Cd3Hg3S5Te (P3m1)

Cd3Hg3S5Te was built from Cd3Zn3S5Te (P3m1; itself made from ZnS by substitution) by replacing Zn by Hg.

We optimised the atoms and lattice with plane-wave PBEsol in VASP, keeping the symmetry. For comparison we relaxed it with the machine-learned potential PET-OMat-S.

Computing times, on virtual CPUs of a shared server
Method | k-points | One run
PBEsol (VASP) | 7×7×1 | 2.4 min on 1 CPU
PET-OMat-S | n/a | under 1 s on 1 CPU
One run is the wall time to compute the 12-atom cell from scratch, at fixed geometry with those k-points, plus any analysis of its bands, orbitals and charges, which differs between methods.

The formation energy's elemental references include the S8 molecule.

The crystal is trigonal, P3m1 (No. 156), with a = 4.215 Å, c = 20.743 Å. Its sites are S 1b (1/3, 2/3, 0.9639), 1c (2/3, 1/3, 0.4478), 1c (2/3, 1/3, 0.8020), 1b (1/3, 2/3, 0.2886), 1a (0, 0, 0.1262); Hg 1b (1/3, 2/3, 0.8410), 1b (1/3, 2/3, 0.1650), 1a (0, 0, 0.0028); Cd 1c (2/3, 1/3, 0.3252), 1c (2/3, 1/3, 0.6815), 1a (0, 0, 0.4851); Te 1a (0, 0, 0.6208). Hg has 4 S at 2.55 to 2.56 Å.

At 0 K, PET-OMat-S finds no imaginary vibration in a supercell of 48 atoms.

Method | Formation energy (eV/atom) | Volume per atom (Å³) | Bulk modulus (GPa)
PBEsol | −0.333 | 26.59 | n/a
PET-OMat-S | −0.333 | 28.11 | 47

It has no band gap in PBEsol.